Computed properties of Au7Ag2 (P-31m)

The starting structure is a calculated one from the Alexandria database (agm005532511).

How was it computed?
r2SCAN: meta-GGA DFT (our DFT code), gave the structure
PBEsol: plane-wave DFT (our DFT code), relaxed for itself
SevenNet-l3i5: machine-learned potential, relaxed for itself

Computing times, on virtual CPUs of a shared AMD EPYC server
Method | k-points | One run
r2SCAN (our DFT code) | 7×7×4 | 44 s on 1 CPU
r2SCAN (GPAW) | 7×7×4 | not given
PBEsol (our DFT code) | 7×7×4 | 27 s on 1 CPU
r2SCAN+D4+SOC (our DFT code) | 7×7×4 | 61 s on 2 CPUs
OFR2 (VASP) | 7×7×4 | not given
HSE06 (our DFT code) | 7×7×4 | 51 s on 6 CPUs
SevenNet-l3i5 | n/a | under 1 s on 1 CPU
One run is the wall time to compute the 9-atom cell from scratch, at fixed geometry with those k-points, plus any analysis of its bands, orbitals and charges, which differs between methods.

The density of states is a broadened average over interpolated bands, and can be 20% or more from the value at the Fermi level itself.

What does the calculation predict?
Property | r2SCAN | PBEsol | SevenNet-l3i5
Formation energy (eV/atom) | −0.044 | −0.033 | −0.027
Volume per atom (Å³) | 17.48 | 16.90 | 18.09
Bulk modulus (GPa) | n/a | 163 | 124
Density of states at E_F (states/eV per atom) | 0.25 | 0.26 | n/a
Highest phonon at Γ (cm⁻¹) | n/a | 151 | 127

It has no band gap in r2SCAN. It has none in HSE06 either.

What is known of its stability?
At 0 K, PBEsol finds no imaginary vibration at the zone centre.

Where are the atoms?
The crystal is trigonal (P-31m). Its primitive cell in POSCAR format:
Au7Ag2
1.0
2.5086 -4.345 0
2.5086 4.345 0
0 0 7.215
Ag Au
2 7
Direct
0.6667 0.3333 0
0.3333 0.6667 0
0 0 0
0.3336 0.3336 0.3305
0.6664 0.6664 0.6695
0.6664 0 0.3305
0.3336 0 0.6695
0 0.6664 0.3305
0 0.3336 0.6695